Relaxed structures: Y2MnS4

In Y2MnS4, a fraction x of the S atoms was replaced by Se. Every composition used one cell of 14 atoms with 8 of these sites, and the atoms and the lattice relaxed.

Y2MnSe4 (Fd-3m), spin-polarized, relaxed in PBEsol (VASP):
{"group": "Fd-3m", "origin": 2, "cell": {"a": 11.422}, "sites": [["Mn", "8a", 0.125, 0.125, 0.125], ["Se", "32e", 0.0021, 0.0021, 0.7479], ["Y", "16d", 0, 0, 0.5]]}
